Relaxed structures: TaTi3C2Si2

In TaTi3C2Si2, every Si atom was replaced by Al, V or Ge. Each began in the structure of TaTi3C2Si2, and the atoms and the lattice relaxed within its symmetry.

TaTi3C2Si2 (Pmm2), relaxed in MS0 (VASP):
{"group": "Pmm2", "cell": {"a": 3.018, "b": 5.703, "c": 6.42}, "sites": [["C", "2h", 0.5, 0.2546, 0.1374], ["Si", "2g", 0, 0.2345, 0.6627], ["Ta", "1b", 0, 0.5, 0.0077], ["Ti", "1a", 0, 0, 0.0213], ["Ti", "1c", 0.5, 0, 0.3808], ["Ti", "1d", 0.5, 0.5, 0.396]]}

TaTi3C2Al2 (Pmm2), relaxed in PBEsol (Quantum ESPRESSO):
{"group": "Pmm2", "cell": {"a": 2.979, "b": 5.624, "c": 6.894}, "sites": [["Al", "2g", 0, 0.2493, 0.6631], ["C", "2h", 0.5, 0.2509, 0.1443], ["Ta", "1b", 0, 0.5, 0.0214], ["Ti", "1a", 0, 0, 0.0285], ["Ti", "1c", 0.5, 0, 0.3688], ["Ti", "1d", 0.5, 0.5, 0.3725]]}

TaTi3C2Al2 (Pmm2), relaxed in MS0 (VASP):
{"group": "Pmm2", "cell": {"a": 3.014, "b": 5.674, "c": 6.921}, "sites": [["Al", "2g", 0, 0.2496, 0.6635], ["C", "2h", 0.5, 0.2516, 0.1432], ["Ta", "1b", 0, 0.5, 0.0226], ["Ti", "1a", 0, 0, 0.0289], ["Ti", "1c", 0.5, 0, 0.3696], ["Ti", "1d", 0.5, 0.5, 0.3715]]}

TaTi3C2V2 (Pmm2), unstable to distortion according to a learned potential, relaxed in PBEsol (Quantum ESPRESSO):
{"group": "Pmm2", "cell": {"a": 2.838, "b": 5.485, "c": 7.059}, "sites": [["C", "2h", 0.5, 0.2495, 0.1469], ["Ta", "1b", 0, 0.5, 0.013], ["Ti", "1a", 0, 0, 0.0277], ["Ti", "1c", 0.5, 0, 0.3765], ["Ti", "1d", 0.5, 0.5, 0.3745], ["V", "2g", 0, 0.2632, 0.6603]]}

TaTi3C2V2 (Pmm2), unstable to distortion according to a learned potential, relaxed in MS0 (VASP):
{"group": "Pmm2", "cell": {"a": 2.886, "b": 5.539, "c": 7.1}, "sites": [["C", "2h", 0.5, 0.2507, 0.1446], ["Ta", "1b", 0, 0.5, 0.015], ["Ti", "1a", 0, 0, 0.0311], ["Ti", "1c", 0.5, 0, 0.3755], ["Ti", "1d", 0.5, 0.5, 0.3725], ["V", "2g", 0, 0.2641, 0.6613]]}

TaTi3C2Ge2 (Pmm2), relaxed in PBEsol (Quantum ESPRESSO):
{"group": "Pmm2", "cell": {"a": 3.009, "b": 5.714, "c": 6.479}, "sites": [["C", "2h", 0.5, 0.2519, 0.1388], ["Ge", "2g", 0, 0.2424, 0.6629], ["Ta", "1b", 0, 0.5, 0.0154], ["Ti", "1a", 0, 0, 0.0225], ["Ti", "1c", 0.5, 0, 0.3774], ["Ti", "1d", 0.5, 0.5, 0.3874]]}

TaTi3C2Ge2 (Pmm2), relaxed in MS0 (VASP):
{"group": "Pmm2", "cell": {"a": 3.036, "b": 5.759, "c": 6.498}, "sites": [["C", "2h", 0.5, 0.2534, 0.1377], ["Ge", "2g", 0, 0.2425, 0.6635], ["Ta", "1b", 0, 0.5, 0.0143], ["Ti", "1a", 0, 0, 0.0237], ["Ti", "1c", 0.5, 0, 0.3788], ["Ti", "1d", 0.5, 0.5, 0.3869]]}

TaTi3C2Al2 (Pmm2), held on the lattice of TaTi3C2Si2, relaxed in r2SCAN (VASP):
{"group": "Pmm2", "cell": {"a": 3.031, "b": 5.696, "c": 6.414}, "sites": [["Al", "2g", 0, 0.2467, 0.6618], ["C", "2h", 0.5, 0.2508, 0.138], ["Ta", "1b", 0, 0.5, 0.0194], ["Ti", "1a", 0, 0, 0.0242], ["Ti", "1c", 0.5, 0, 0.3786], ["Ti", "1d", 0.5, 0.5, 0.3843]]}

TaTi3C2Al2 (Pmm2), held on the lattice of TaTi3C2Si2, relaxed in PBEsol (Quantum ESPRESSO):
{"group": "Pmm2", "cell": {"a": 2.99, "b": 5.661, "c": 6.378}, "sites": [["Al", "2g", 0, 0.246, 0.6615], ["C", "2h", 0.5, 0.2506, 0.1383], ["Ta", "1b", 0, 0.5, 0.0179], ["Ti", "1a", 0, 0, 0.0251], ["Ti", "1c", 0.5, 0, 0.3786], ["Ti", "1d", 0.5, 0.5, 0.3847]]}

TaTi3C2Al2 (Pmm2), held on the lattice of TaTi3C2Si2, relaxed in MS0 (VASP):
{"group": "Pmm2", "cell": {"a": 3.018, "b": 5.704, "c": 6.419}, "sites": [["Al", "2g", 0, 0.2474, 0.6624], ["C", "2h", 0.5, 0.251, 0.1368], ["Ta", "1b", 0, 0.5, 0.0197], ["Ti", "1a", 0, 0, 0.0253], ["Ti", "1c", 0.5, 0, 0.3793], ["Ti", "1d", 0.5, 0.5, 0.3833]]}
